Relaxed structures: ZrSi2C3

One point defect at a time was put into ZrSi2C3: C-on-Si antisite (site 3 of 3); Zr interstitial; H interstitial. The perfect cell has 24 atoms. Its lattice was held, and the atoms relaxed.

ZrSi2C3 (Pmm2), relaxed in r2SCAN+rVV10+SOC:
{"group": "Pmm2", "cell": {"a": 3.218, "b": 9.797, "c": 4.639}, "sites": [["C", "1a", 0, 0, 0.9812], ["C", "1d", 0.5, 0.5, 0.4741], ["C", "2g", 0, 0.3538, 0.9704], ["C", "2h", 0.5, 0.1699, 0.5552], ["Si", "1b", 0, 0.5, 0.2336], ["Si", "1c", 0.5, 0, 0.7642], ["Si", "2h", 0.5, 0.3437, 0.7447], ["Zr", "2g", 0, 0.1763, 0.2532]]}

A neutral C-on-Si antisite (site 3 of 3) in ZrSi2C3 (Pmm2), 24-atom cell, relaxed in r2SCAN:
{"group": "Amm2", "cell": {"a": 9.812, "b": 6.444, "c": 9.293}, "sites": [["C", "2a", 0, 0, 0.8696], ["C", "2b", 0.5, 0, 0.0138], ["C", "2b", 0.5, 0, 0.5109], ["C", "4c", 0.1462, 0, 0.9697], ["C", "4c", 0.1696, 0, 0.4704], ["C", "4d", 0, 0.2068, 0.7695], ["C", "8f", 0.3515, 0.2497, 0.7627], ["Si", "2a", 0, 0, 0.3699], ["Si", "4c", 0.3361, 0, 0.8759], ["Si", "4c", 0.3432, 0, 0.376], ["Si", "4e", 0.5, 0.2485, 0.633], ["Zr", "8f", 0.1707, 0.2493, 0.624]]}

A neutral C-on-Si antisite (site 3 of 3) in ZrSi2C3 (Pmm2), 24-atom cell, relaxed in PBEsol:
{"group": "Amm2", "cell": {"a": 9.78, "b": 6.426, "c": 9.268}, "sites": [["C", "2a", 0, 0, 0.872], ["C", "2b", 0.5, 0, 0.0123], ["C", "2b", 0.5, 0, 0.5097], ["C", "4c", 0.1443, 0, 0.9691], ["C", "4c", 0.1697, 0, 0.4714], ["C", "4d", 0, 0.2047, 0.772], ["C", "8f", 0.3509, 0.2498, 0.7618], ["Si", "2a", 0, 0, 0.3695], ["Si", "4c", 0.3349, 0, 0.8758], ["Si", "4c", 0.343, 0, 0.3758], ["Si", "4e", 0.5, 0.2485, 0.6312], ["Zr", "8f", 0.1696, 0.25, 0.1247]]}

A neutral C-on-Si antisite (site 3 of 3) in ZrSi2C3 (Pmm2), 24-atom cell, relaxed in r2SCAN+rVV10+SOC:
{"group": "Amm2", "cell": {"a": 9.797, "b": 6.437, "c": 9.278}, "sites": [["C", "2a", 0, 0, 0.8698], ["C", "2b", 0.5, 0, 0.0137], ["C", "2b", 0.5, 0, 0.5108], ["C", "4c", 0.1461, 0, 0.9696], ["C", "4c", 0.1696, 0, 0.4703], ["C", "4d", 0, 0.2067, 0.7696], ["C", "8f", 0.3515, 0.2496, 0.7627], ["Si", "2a", 0, 0, 0.3697], ["Si", "4c", 0.3359, 0, 0.876], ["Si", "4c", 0.3432, 0, 0.376], ["Si", "4e", 0.5, 0.2484, 0.6329], ["Zr", "8f", 0.1707, 0.2493, 0.624]]}

A neutral Zr interstitial in ZrSi2C3 (Pmm2), 24-atom cell, relaxed in r2SCAN:
25
Lattice="-3.2219 0 -4.6466 3.2219 0 -4.6466 0 -9.812 0" pbc="T T T"
Zr 0.036 -1.462 -8.256
Si 0.251 -4.724 -8.048
C 1.004 -9.264 -7.576
C -1.37 -4.76 -6.969
C 1.502 -2.087 -6.867
C -1.437 -1.73 -6.752
C -1.585 -7.864 -6.661
Si 1.432 -0.522 -6.026
Si -1.643 -0.058 -5.975
Zr 0.328 -8.021 -5.899
Si -1.511 -6.176 -5.738
Si 1.994 -6.115 -5.723
Si 1.783 -3.413 -5.702
Si -1.401 -3.283 -5.733
C 0.075 -9.795 -4.805
C -3.018 -3.357 -4.715
C 0.204 -3.392 -4.652
C 0.26 -6.307 -4.562
C -2.939 -6.147 -4.584
Zr 2.751 -8.15 -4.092
Si 0.244 -4.805 -3.425
Zr 0.026 -1.587 -3.315
Zr -0.306 -8.255 -2.937
C -1.355 -4.798 -2.341
C -0.161 -0.006 -0.825

A neutral Zr interstitial in ZrSi2C3 (Pmm2), 24-atom cell, relaxed in PBEsol:
25
Lattice="-3.2129 0 -4.6339 3.2129 0 -4.6339 0 -9.78 0" pbc="T T T"
Zr 0.019 -1.467 -8.273
Si 0.27 -4.719 -8.001
C 0.947 -9.273 -7.596
C -1.344 -4.741 -6.923
C 1.457 -2.133 -6.888
C -1.602 -7.859 -6.668
C -1.397 -1.69 -6.708
Si 1.35 -0.555 -6.014
Si -1.615 -0.001 -5.954
Zr 0.339 -7.969 -5.931
Si -1.497 -6.164 -5.693
Si 2.005 -6.083 -5.654
Si 1.796 -3.408 -5.66
Si -1.364 -3.257 -5.693
C 0.096 -9.703 -4.751
C -2.988 -3.372 -4.705
C 0.232 -3.345 -4.595
C 0.275 -6.281 -4.544
C -2.914 -6.176 -4.513
Zr 2.682 -8.198 -4.131
Si 0.268 -4.779 -3.392
Zr 0.025 -1.517 -3.254
Zr -0.345 -8.188 -2.971
C -1.329 -4.794 -2.323
C -0.185 -0.026 -0.983

A neutral Zr interstitial in ZrSi2C3 (Pmm2), 24-atom cell, relaxed in r2SCAN+rVV10+SOC:
25
Lattice="-3.2184 0 -4.6388 3.2184 0 -4.6388 0 -9.7971 0" pbc="T T T"
Zr 0.029 -1.462 -8.252
Si 0.254 -4.719 -8.028
C 0.999 -9.259 -7.575
C -1.363 -4.751 -6.949
C 1.491 -2.094 -6.862
C -1.43 -1.723 -6.736
C -1.589 -7.854 -6.65
Si 1.417 -0.528 -6.019
Si -1.639 -0.045 -5.969
Zr 0.332 -8.003 -5.905
Si -1.506 -6.167 -5.72
Si 1.996 -6.104 -5.703
Si 1.783 -3.409 -5.688
Si -1.394 -3.275 -5.717
C 0.08 -9.767 -4.796
C -3.012 -3.358 -4.707
C -2.931 -6.147 -4.563
C 0.209 -3.38 -4.634
C 0.267 -6.298 -4.55
Zr 2.733 -8.151 -4.095
Si 0.249 -4.795 -3.412
Zr 0.023 -1.569 -3.299
Zr -0.31 -8.234 -2.944
C -1.349 -4.794 -2.334
C -0.166 -0.013 -0.847

A neutral H interstitial in ZrSi2C3 (Pmm2), 24-atom cell, relaxed in r2SCAN:
25
Lattice="-3.2219 0 -4.6466 3.2219 0 -4.6466 0 -9.812 0" pbc="T T T"
Zr -0.028 -8.082 -8.312
Si 0.067 -4.89 -8.212
Zr 0.073 -1.738 -8.117
C -1.594 -8.138 -6.737
C -1.542 -1.678 -6.729
C 1.687 -1.691 -6.717
C 1.536 -8.143 -6.609
H 0.446 -8.142 -6.354
Si -1.557 -6.436 -5.862
Si 1.679 -6.367 -5.804
Si -1.544 -3.368 -5.844
Si 1.682 -3.368 -5.833
Si -1.561 -0.002 -5.775
Si 1.678 -0.085 -5.706
C 0.058 -6.333 -4.797
C 0.067 -3.474 -4.794
C 0.047 -0.004 -4.763
Si 0.064 -4.902 -3.569
Zr -0.053 -8.087 -3.497
Zr 0.067 -1.731 -3.483
C -1.546 -4.9 -2.451
C 1.678 -4.901 -2.457
C 0.069 -6.287 -0.178
C 0.071 -3.465 -0.146
C 0.067 -0.055 -0.139

A neutral H interstitial in ZrSi2C3 (Pmm2), 24-atom cell, relaxed in PBEsol:
25
Lattice="-3.2129 0 -4.6339 3.2129 0 -4.6339 0 -9.78 0" pbc="T T T"
Zr -0.054 -8.059 -8.251
Si 0.082 -4.876 -8.183
Zr 0.073 -1.723 -8.111
C -1.604 -8.105 -6.742
C -1.537 -1.676 -6.722
C 1.687 -1.693 -6.714
C 1.48 -8.111 -6.621
H 0.397 -8.119 -6.276
Si -1.545 -6.406 -5.85
Si 1.678 -6.339 -5.796
Si -1.526 -3.358 -5.831
Si 1.692 -3.36 -5.819
Si -1.556 -0.012 -5.778
Si 1.676 -0.099 -5.708
C 0.052 -9.744 -4.754
C 0.069 -6.34 -4.772
C 0.083 -3.467 -4.782
Si 0.079 -4.892 -3.55
Zr 0.069 -1.712 -3.493
Zr -0.09 -8.068 -3.438
C -1.528 -4.884 -2.443
C 1.689 -4.885 -2.449
C 0.082 -6.283 -0.173
C 0.087 -3.455 -0.148
C 0.072 -0.033 -0.147

A neutral H interstitial in ZrSi2C3 (Pmm2), 24-atom cell, relaxed in r2SCAN+rVV10+SOC:
25
Lattice="-3.2184 0 -4.6388 3.2184 0 -4.6388 0 -9.7971 0" pbc="T T T"
Zr -0.028 -8.069 -8.297
Si 0.067 -4.882 -8.196
Zr 0.074 -1.736 -8.105
C -1.593 -8.125 -6.725
C -1.54 -1.675 -6.717
C 1.686 -1.688 -6.706
C 1.532 -8.13 -6.598
H 0.442 -8.13 -6.339
Si -1.556 -6.426 -5.852
Si 1.677 -6.357 -5.795
Si -1.541 -3.362 -5.835
Si 1.681 -3.363 -5.824
Si -1.559 -0.002 -5.765
Si 1.677 -0.085 -5.697
C 0.058 -6.323 -4.79
C 0.067 -3.469 -4.787
C 0.047 -0.003 -4.756
Si 0.064 -4.895 -3.562
Zr -0.054 -8.075 -3.489
Zr 0.068 -1.729 -3.479
C 1.677 -4.894 -2.453
C -1.544 -4.893 -2.447
C 0.069 -6.277 -0.178
C 0.071 -3.46 -0.147
C 0.067 -0.054 -0.14
